Relaxed structures: Sr2ZrSnO6

Biaxial strain was applied to Sr2ZrSnO6 in the (100) plane. Positive strain is tensile. The atoms and the rest of the lattice relaxed, so that the only stress is the imposed one.

Sr2ZrSnO6 (I4/m), -0.75% biaxial strain in the (100) plane, relaxed in PBEsol (VASP):
{"group": "C2/m", "cell": {"a": 8.082, "b": 8.196, "c": 5.677, "beta": 134.61}, "sites": [["O", "4g", 0, 0.2509, 0], ["O", "4i", 0.1949, 0.5, 0.8909], ["O", "4i", 0.1971, 0, 0.5031], ["Sn", "2b", 0, 0.5, 0], ["Sr", "4h", 0, 0.2503, 0.5], ["Zr", "2a", 0, 0, 0]]}

Sr2ZrSnO6 (I4/m), +0.75% biaxial strain in the (100) plane, relaxed in PBEsol (VASP):
{"group": "C2/m", "cell": {"a": 8.095, "b": 8.32, "c": 5.686, "beta": 134.61}, "sites": [["O", "4g", 0, 0.2506, 0], ["O", "4i", 0.1947, 0.5, 0.8905], ["O", "4i", 0.1969, 0, 0.5031], ["Sn", "2b", 0, 0.5, 0], ["Sr", "4h", 0, 0.2503, 0.5], ["Zr", "2a", 0, 0, 0]]}

Sr2ZrSnO6 (I4/m), +1.5% biaxial strain in the (100) plane, relaxed in PBEsol (VASP):
{"group": "C2/m", "cell": {"a": 8.101, "b": 8.382, "c": 5.653, "beta": 134.22}, "sites": [["O", "4g", 0, 0.2504, 0], ["O", "4i", 0.195, 0.5, 0.8902], ["O", "4i", 0.1973, 0, 0.504], ["Sn", "2b", 0, 0.5, 0], ["Sr", "4h", 0, 0.2506, 0.5], ["Zr", "2a", 0, 0, 0]]}

Sr2ZrSnO6 (I4/m), +1.5% biaxial strain in the (100) plane, other dimensions held, relaxed in PBEsol (VASP):
{"group": "C2/m", "cell": {"a": 8.15, "b": 8.382, "c": 5.72, "beta": 134.57}, "sites": [["O", "4g", 0, 0.2504, 0], ["O", "4i", 0.1964, 0.5, 0.4991], ["O", "4i", 0.1984, 0, 0.894], ["Sn", "2b", 0, 0.5, 0], ["Sr", "4h", 0, 0.2503, 0.5], ["Zr", "2a", 0, 0, 0]]}
